Relaxed structures: PbRuO3

In PbRuO3, a fraction x of the Ru atoms was replaced by Ti. Every composition used one cell of 10 atoms with 2 of these sites, and the atoms and the lattice relaxed.

Pb2TiRuO6 (Pm), relaxed in rVV10 (our DFT code):
{"group": "Pm", "cell": {"a": 6.692, "b": 3.215, "c": 7.163, "beta": 111.8}, "sites": [["O", "1a", 0.3543, 0, 0.5568], ["O", "1a", 0.4314, 0, 0.1212], ["O", "1a", 0.8512, 0, 0.2063], ["O", "1b", 0.1377, 0.5, 0.781], ["O", "1b", 0.5506, 0.5, 0.8889], ["O", "1b", 0.6613, 0.5, 0.4389], ["Pb", "1a", 0.762, 0, 0.6999], ["Pb", "1b", 0.2468, 0.5, 0.3033], ["Ru", "1a", 0.3221, 0, 0.8199], ["Ti", "1b", 0.6826, 0.5, 0.1839]]}

Pb2TiRuO6 (Pm), relaxed in r2SCAN+D3(BJ) (our DFT code):
{"group": "Pm", "cell": {"a": 6.728, "b": 3.151, "c": 7.097, "beta": 115.01}, "sites": [["O", "1a", 0.36, 0, 0.5508], ["O", "1a", 0.4305, 0, 0.1161], ["O", "1a", 0.8519, 0, 0.232], ["O", "1b", 0.14, 0.5, 0.7598], ["O", "1b", 0.5541, 0.5, 0.893], ["O", "1b", 0.6499, 0.5, 0.4457], ["Pb", "1a", 0.7629, 0, 0.7049], ["Pb", "1b", 0.2455, 0.5, 0.2946], ["Ru", "1a", 0.3251, 0, 0.8111], ["Ti", "1b", 0.68, 0.5, 0.1921]]}

Pb2TiRuO6 (Pm), relaxed in SCAN+rVV10 (VASP):
{"group": "Pm", "cell": {"a": 6.703, "b": 3.157, "c": 7.095, "beta": 114.37}, "sites": [["O", "1a", 0.3588, 0, 0.5528], ["O", "1a", 0.4324, 0, 0.1174], ["O", "1a", 0.8524, 0, 0.2268], ["O", "1b", 0.1399, 0.5, 0.7645], ["O", "1b", 0.5534, 0.5, 0.8915], ["O", "1b", 0.6505, 0.5, 0.4437], ["Pb", "1a", 0.7619, 0, 0.703], ["Pb", "1b", 0.2458, 0.5, 0.2967], ["Ru", "1a", 0.3248, 0, 0.8135], ["Ti", "1b", 0.6802, 0.5, 0.19]]}

PbTiO3 (P21/m), relaxed in HSE06+D3 (VASP):
{"group": "P2_1/m", "cell": {"a": 6.882, "b": 3.098, "c": 7.119, "beta": 115.36}, "sites": [["O", "2e", 0.1502, 0.75, 0.7589], ["O", "2e", 0.3641, 0.25, 0.5599], ["O", "2e", 0.4338, 0.25, 0.1056], ["Pb", "2e", 0.2503, 0.75, 0.2994], ["Ti", "2e", 0.3233, 0.25, 0.8109]]}

PbTiO3 (P21/m), relaxed in rVV10 (our DFT code):
{"group": "P2_1/m", "cell": {"a": 6.88, "b": 3.164, "c": 7.153, "beta": 113.65}, "sites": [["O", "2e", 0.1454, 0.75, 0.7719], ["O", "2e", 0.357, 0.25, 0.5621], ["O", "2e", 0.4348, 0.25, 0.1088], ["Pb", "2e", 0.2481, 0.75, 0.2976], ["Ti", "2e", 0.3184, 0.25, 0.8135]]}

PbTiO3 (P21/m), relaxed in r2SCAN+D3(BJ) (our DFT code):
{"group": "P2_1/m", "cell": {"a": 6.888, "b": 3.111, "c": 7.08, "beta": 116.66}, "sites": [["O", "2e", 0.1445, 0.75, 0.7505], ["O", "2e", 0.363, 0.25, 0.5553], ["O", "2e", 0.4333, 0.25, 0.1051], ["Pb", "2e", 0.2465, 0.75, 0.2904], ["Ti", "2e", 0.3193, 0.25, 0.8052]]}

PbTiO3 (P21/m), relaxed in SCAN+rVV10 (VASP):
{"group": "P2_1/m", "cell": {"a": 6.864, "b": 3.109, "c": 7.082, "beta": 116.13}, "sites": [["O", "2e", 0.1438, 0.75, 0.7546], ["O", "2e", 0.3611, 0.25, 0.5553], ["O", "2e", 0.4351, 0.25, 0.1069], ["Pb", "2e", 0.2454, 0.75, 0.2901], ["Ti", "2e", 0.3199, 0.25, 0.806]]}
